Cr4FeIr4 (Imm2)

This crystal was derived from Fe5Ir4 (I4/mmm) by replacing 80% of the Fe by Cr in an ordered pattern.

Method
We optimised the atoms and lattice with plane-wave r2SCAN in our DFT code, keeping the symmetry. For comparison we relaxed it with PBEsol (our DFT code) and the machine-learned potential MACE-MPA-0.

Computing times, on virtual CPUs of a shared AMD EPYC server
Method | k-points | One run
r2SCAN (our DFT code) | 9×9×9 | 2.5 min on 1 CPU
PBEsol (our DFT code) | 9×9×9 | 98 s on 1 CPU
mBEEF (VASP) | 9×9×9 | not given
MACE-MPA-0 | n/a | under 1 s on 1 CPU
PBEsol+DMFT (w2dynamics) | 10×10×10 | not given
One run is the wall time to compute the 9-atom cell from scratch, at fixed geometry with those k-points, plus any analysis of its bands, orbitals and charges, which differs between methods. DMFT's k-points and times are for primitive cells, which can have fewer atoms, and one run covers its bands and all the iterations of its loop.

The properties listed below are for a state with no moment on Cr or Fe. Bulk Cr4FeIr4 was computed without spin, since parallel spins gain little or nothing in it. At its relaxed geometry under PBEsol, an antiparallel start keeps its moments and ends about 10 meV per magnetic atom lower, which may be the k-mesh's error, so whether it is magnetic is left open. The density of states is a broadened average over interpolated bands, and can be 20% or more from the value at the Fermi level itself.

Structure
The crystal is orthorhombic (Imm2). Its primitive cell in extended XYZ format, in Å:
9
Lattice="0.0329 1.8294 -5.5701 -0.0329 1.8294 5.5701 5.5701 -1.8294 -0.0329" pbc="T T T"
Cr 5.565 0 -5.565
Cr 1.925 0 1.87
Cr 3.667 0 3.612
Cr 1.875 0 -1.875
Fe 3.7 0 -3.7
Ir 3.72 0 -0.037
Ir 1.848 1.829 -0.008
Ir 0.004 1.829 1.85
Ir 5.579 0 -1.881

Properties
Property | r2SCAN | PBEsol | MACE-MPA-0
Formation energy (eV/atom) | 0.148 | −0.058 | −0.064
Volume per atom (Å³) | 12.61 | 12.47 | 13.13
Bulk modulus (GPa) | 322 | 328 | 203
Density of states within 0.4 eV of E_F (states/eV per atom) | 1.18 | 1.24 | n/a
Shear modulus (GPa) | 156 | 168 | 131
Debye temperature from elasticity (K) | 459 | 475 | 420

It has no band gap in r2SCAN, and the states at the Fermi level are mainly Cr d and Ir d. Dynamical mean-field theory (PBEsol+DMFT in w2dynamics; U = 4.5 eV and J = 0.7 eV on Cr d; U = 6.6 eV and J = 0.82 eV on Fe d) describes the paramagnet at 600 K. Such results depend on U and J. The paramagnet is a Fermi liquid. It has a mass enhancement of 1.5 and unscreened d moments of up to 0.7 μB.

Stability
At 0 K, PBEsol finds no imaginary vibration at the zone centre. In r2SCAN it is unstable against its elements.